Crystal record: W3MoGe3Si5 (P4mm)

The starting structure is that of WSi2 (I4/mmm), with 1/4 of the W replaced by Mo and 3/8 of the Si replaced by Ge in one ordered arrangement.

Method
Structure relaxed by PBEsol in the program VASP. Also run on that structure: r2SCAN (GPAW). Relaxed separately: the machine-learned potential PET-OMAD-S.

Computing times, on virtual CPUs of a shared server
Method | k-points | One run
PBEsol (VASP) | 10×10×2 | not given
r2SCAN (GPAW) | 10×10×2 | 7.8 min on 8 CPUs
PET-OMAD-S | n/a | under 1 s on 1 CPU
One run is the wall time to compute the 12-atom cell from scratch, at fixed geometry with those k-points, plus any analysis of its bands, orbitals and charges, which differs between methods.

The density of states is a broadened average over interpolated bands, and can be 20% or more from the value at the Fermi level itself.

Properties
Property | Method and value
Formation energy (eV/atom) | PBEsol gives −0.321, PET-OMAD-S gives −0.323
Volume per atom (Å³) | PBEsol gives 13.93, PET-OMAD-S gives 13.92
Bulk modulus (GPa) | PET-OMAD-S gives 199
Density of states within 0.4 eV of E_F (states/eV per atom) | PBEsol gives 0.17, r2SCAN gives 0.13

It has no band gap in PBEsol.

Stability
At 0 K, PET-OMAD-S finds no imaginary vibration in a supercell of 48 atoms.

Structure
data_W3MoGe3Si5
_symmetry_space_group_name_H-M 'P4mm'
_symmetry_Int_Tables_number 99
_cell_length_a 3.239
_cell_length_b 3.239
_cell_length_c 15.941
_cell_angle_alpha 90
_cell_angle_beta 90
_cell_angle_gamma 90
loop_
_atom_site_label
_atom_site_fract_x
_atom_site_fract_y
_atom_site_fract_z
Si1 0 0 0.8345
Si2 0.5 0.5 0.412
Si3 0 0 0.3301
Si4 0 0 0.1679
Si5 0.5 0.5 0.0856
Ge1 0 0 0.6694
Ge2 0.5 0.5 0.5775
Ge3 0.5 0.5 0.9214
Mo1 0 0 0.0051
W1 0.5 0.5 0.7537
W2 0 0 0.4932
W3 0.5 0.5 0.2494